Relaxed structures: InNbO4

In InNbO4, one Nb atom in 4 was replaced by Gd or Er. All runs used one cell of 24 atoms, in which the atoms and the lattice relaxed.

InNbO4 (P2/c), relaxed in PBEsol:
{"group": "P2/c", "cell": {"a": 4.85, "b": 5.796, "c": 5.143, "beta": 91.01}, "sites": [["In", "2e", 0, 0.1807, 0.75], ["Nb", "2f", 0.5, 0.3234, 0.25], ["O", "4g", 0.2404, 0.1193, 0.0991], ["O", "4g", 0.2856, 0.3981, 0.5624]]}

Gd substituting for Nb in InNbO4 (P2/c), 1 in 4, spin-polarized, relaxed in PBEsol:
24
Lattice="-4.8618 0 -5.2863 4.9561 0 -5.1815 4.9089 -5.8664 0.0524" pbc="T T T"
In 0.083 -1.006 -9.159
Nb 2.555 -3.99 -9.072
O 3.788 -5.216 -8.259
O 3.551 -2.326 -8.143
O 1.488 -3.531 -7.441
O 1.243 -0.733 -7.308
In 5.01 -4.813 -6.472
Nb 2.513 -1.893 -6.516
O 3.784 -0.733 -5.725
O 3.539 -3.531 -5.592
O -0.977 -0.543 -5.637
O -1.29 -3.593 -5.451
O 1.476 -2.326 -4.89
O 1.239 -5.216 -4.773
O 6.199 -5.109 -4.658
O 6.291 -2.423 -4.663
Nb 2.471 -3.99 -3.96
In 0.035 -1.056 -3.925
O 3.689 -5.109 -3.088
O 3.597 -2.423 -3.083
O 1.361 -3.593 -2.4
O 1.047 -0.543 -2.214
In 4.878 -4.813 -1.274
Gd 2.466 -1.888 -1.282

Er substituting for Nb in InNbO4 (P2/c), 1 in 4, spin-polarized, relaxed in PBEsol:
24
Lattice="-4.7899 0 -5.2321 4.9611 0 -5.2005 4.8755 -5.8383 0.0158" pbc="T T T"
Nb 2.579 -3.947 -9.069
In 0.15 -1.001 -9.128
O 3.83 -5.156 -8.299
O 3.599 -2.314 -8.132
O 1.522 -3.522 -7.457
O 1.3 -0.71 -7.301
In 4.996 -4.807 -6.497
Nb 2.545 -1.883 -6.512
O 3.789 -0.71 -5.724
O -0.989 -0.612 -5.664
O 3.568 -3.522 -5.568
O -1.262 -3.56 -5.473
O 1.49 -2.314 -4.893
O 6.301 -2.361 -4.752
O 1.26 -5.156 -4.725
O 6.154 -5.099 -4.683
Nb 2.511 -3.947 -3.956
In 0.064 -1.048 -3.912
O 3.726 -5.099 -3.11
O 3.578 -2.361 -3.041
O 1.39 -3.56 -2.351
O 1.117 -0.612 -2.16
In 4.883 -4.807 -1.296
Er 2.459 -1.951 -1.296
